Relaxed structures: Hf2Nb2VC5

In Hf2Nb2VC5, every V atom was replaced by Ti, Cr or Ta. Each began in the structure of Hf2Nb2VC5, and the atoms and the lattice relaxed within its symmetry.

Hf2Nb2VC5 (R3m), relaxed in PBEsol:
{"group": "R3m", "cell": {"a": 3.151, "c": 38.422}, "sites": [["C", "3a", 0, 0, 0.0967], ["C", "3a", 0, 0, 0.301], ["C", "3a", 0, 0, 0.4967], ["C", "3a", 0, 0, 0.7046], ["C", "3a", 0, 0, 0.9006], ["Hf", "3a", 0, 0, 0.0033], ["Hf", "3a", 0, 0, 0.1989], ["Nb", "3a", 0, 0, 0.6008], ["Nb", "3a", 0, 0, 0.7961], ["V", "3a", 0, 0, 0.4015]]}
